Relaxed structures: Sc3PdO

Films of Sc3PdO with (110) faces were cut to different thicknesses. Each has the bulk's composition, and bare surfaces. Indices refer to the conventional cell of the ordered crystal (Cmcm). The in-plane lattice was held at the bulk's, and all atoms relaxed.

Sc3PdO (Cmcm), relaxed in PBEsol:
{"group": "Cmcm", "cell": {"a": 3.307, "b": 11.474, "c": 8.47}, "sites": [["O", "4a", 0, 0, 0], ["Pd", "4c", 0, 0.2511, 0.25], ["Sc", "4c", 0, 0.0516, 0.75], ["Sc", "8f", 0, 0.372, 0.5571]]}

The (110) surface of Sc3PdO (Cmcm), 6.4 Å film, relaxed in r2SCAN:
20
Lattice="8.5608 0 0 0 6.0241 0 0 0 18.5447" pbc="T T F"
Sc 0.007 0.96 6.634
Sc 4.273 0.96 6.634
Sc 2.14 4.753 7.502
Sc 6.421 4.766 7.503
O 0.001 5.042 7.64
O 4.28 5.042 7.64
Pd 2.14 1.798 7.9
Pd 6.421 1.796 7.885
Sc 4.287 3.152 8.956
Sc 8.554 3.152 8.956
Sc 0.007 0.095 9.589
Sc 4.273 0.095 9.589
Pd 6.421 1.449 10.644
Pd 2.14 1.451 10.66
O -0.001 4.228 10.905
O 4.281 4.228 10.905
Sc 2.14 4.505 11.042
Sc 6.421 4.518 11.042
Sc 4.287 2.287 11.911
Sc 8.554 2.287 11.911

The (110) surface of Sc3PdO (Cmcm), 6.4 Å film, relaxed in PBEsol:
20
Lattice="8.4708 0 0 0 5.9705 0 0 0 18.5447" pbc="T T F"
Sc 0.001 0.923 6.644
Sc 4.235 0.923 6.644
Sc 2.118 4.717 7.535
Sc 6.353 4.719 7.536
O 0 4.984 7.627
O 4.235 4.984 7.627
Pd 2.118 1.759 7.908
Pd 6.353 1.758 7.907
Sc -0.001 3.128 8.958
Sc 4.236 3.128 8.958
Sc 0.001 0.09 9.587
Sc 4.235 0.09 9.587
Pd 2.118 1.46 10.638
Pd 6.353 1.459 10.637
O 0 4.204 10.918
O 4.236 4.204 10.918
Sc 2.118 4.469 11.009
Sc 6.353 4.471 11.009
Sc -0.001 2.294 11.901
Sc 4.236 2.294 11.901

The (110) surface of Sc3PdO (Cmcm), 9.5 Å film, relaxed in r2SCAN:
30
Lattice="8.5608 0 0 0 6.0241 0 0 0 21.724" pbc="T T F"
Sc 0.353 0.944 6.665
Sc 3.927 0.944 6.665
Pd 6.421 1.972 7.16
Sc 2.14 4.526 7.499
Sc 6.421 5.315 7.635
O 0.021 5.165 7.715
O 4.259 5.165 7.715
Pd 2.14 1.911 8.335
Sc 4.774 3.194 8.898
Sc 8.068 3.194 8.898
Sc 0.487 0.047 9.675
Sc 3.793 0.047 9.675
Pd 6.421 1.325 10.065
Sc 2.14 3.592 10.655
O 0 4.172 10.862
O 4.28 4.172 10.862
Sc 6.421 4.753 11.069
Pd 2.14 0.996 11.659
Sc 4.768 2.274 12.049
Sc 8.074 2.274 12.049
Sc 0.493 5.151 12.826
Sc 3.787 5.151 12.826
Pd 6.421 0.41 13.389
O 4.302 3.18 14.009
O 8.539 3.18 14.009
Sc 2.14 3.03 14.089
Sc 6.421 3.819 14.225
Pd 2.14 0.349 14.564
Sc 4.633 1.377 15.059
Sc 8.208 1.377 15.059

The (110) surface of Sc3PdO (Cmcm), 9.5 Å film, relaxed in PBEsol:
30
Lattice="8.4708 0 0 0 5.9705 0 0 0 21.724" pbc="T T F"
Sc 0.313 0.865 6.692
Sc 3.923 0.865 6.692
Pd 6.353 1.768 7.392
Sc 2.118 4.396 7.525
Sc 6.353 5.017 7.531
O 0.025 4.993 7.678
O 4.211 4.993 7.678
Pd 2.118 1.795 8.382
Sc 4.674 3.079 8.961
Sc 8.032 3.079 8.961
Sc 0.394 0.004 9.627
Sc 3.841 0.004 9.627
Pd 6.353 1.299 10.253
Sc 2.118 3.621 10.68
O 0 4.135 10.862
O 4.235 4.135 10.862
Sc 6.353 4.649 11.044
Pd 2.118 1.001 11.471
Sc 4.63 2.296 12.097
Sc 8.077 2.296 12.097
Sc 0.438 5.192 12.763
Sc 3.797 5.192 12.763
Pd 6.353 0.505 13.342
O 4.26 3.277 14.045
O 8.446 3.277 14.045
Sc 2.118 3.254 14.193
Sc 6.353 3.874 14.199
Pd 2.118 0.533 14.332
Sc 4.548 1.435 15.032
Sc 8.158 1.435 15.032

The (110) surface of Sc3PdO (Cmcm), 12.7 Å film, relaxed in r2SCAN:
40
Lattice="8.5608 0 0 0 6.0241 0 0 0 24.9032" pbc="T T F"
Sc 0.343 0.945 6.655
Sc 3.938 0.945 6.655
Pd 6.421 1.973 7.145
Sc 2.14 4.537 7.492
Sc 6.421 5.31 7.622
O 0.023 5.165 7.714
O 4.258 5.165 7.714
Pd 2.14 1.915 8.298
Sc 4.773 3.187 8.882
Sc 8.069 3.187 8.882
Sc 0.488 0.05 9.679
Sc 3.793 0.05 9.679
Pd 6.421 1.32 10.056
Sc 2.14 3.562 10.644
O 4.292 4.174 10.844
O 8.549 4.174 10.844
Sc 6.421 4.733 11.026
Pd 2.14 0.96 11.682
Sc 4.801 2.289 12.063
Sc 8.04 2.289 12.063
Sc 0.52 5.13 12.84
Sc 3.76 5.13 12.84
Pd 6.421 0.435 13.221
Sc 2.14 2.686 13.877
O 0.011 3.245 14.06
O 4.269 3.245 14.06
Sc 6.421 3.857 14.259
Pd 2.14 0.075 14.848
Sc 4.768 1.345 15.224
Sc 8.073 1.345 15.224
Sc 0.492 4.232 16.021
Sc 3.788 4.232 16.021
Pd 6.421 5.504 16.605
O 4.303 2.254 17.189
O 8.538 2.254 17.189
Sc 2.14 2.109 17.281
Sc 6.421 2.882 17.411
Pd 2.14 5.446 17.758
Sc 4.623 0.45 18.249
Sc 8.218 0.45 18.249

The (110) surface of Sc3PdO (Cmcm), 12.7 Å film, relaxed in PBEsol:
40
Lattice="8.4708 0 0 0 5.9705 0 0 0 24.9032" pbc="T T F"
Sc 0.313 0.916 6.695
Sc 3.923 0.916 6.695
Pd 6.353 1.922 7.256
Sc 2.118 4.483 7.543
O 0.026 5.089 7.733
O 4.209 5.089 7.733
Sc 6.353 5.206 7.651
Pd 2.118 1.86 8.323
Sc 4.688 3.149 8.921
Sc 8.018 3.149 8.921
Sc 0.462 0.048 9.7
Sc 3.774 0.048 9.7
Pd 6.353 1.301 10.105
Sc 2.118 3.538 10.657
O 4.244 4.128 10.865
O 8.462 4.128 10.865
Sc 6.353 4.669 11.024
Pd 2.118 0.936 11.703
Sc 4.719 2.266 12.068
Sc 7.987 2.266 12.068
Sc 0.483 5.087 12.835
Sc 3.752 5.087 12.835
Pd 6.353 0.446 13.2
Sc 2.118 2.684 13.88
O 0.009 3.225 14.038
O 4.226 3.225 14.038
Sc 6.353 3.815 14.246
Pd 2.118 0.081 14.799
Sc 4.697 1.335 15.204
Sc 8.009 1.335 15.204
Sc 0.453 4.204 15.982
Sc 3.783 4.204 15.982
Pd 6.353 5.493 16.58
O 4.262 2.264 17.171
O 8.444 2.264 17.171
Sc 2.118 2.148 17.253
Sc 6.353 2.87 17.361
Pd 2.118 5.432 17.647
Sc 4.548 0.466 18.208
Sc 8.158 0.466 18.208
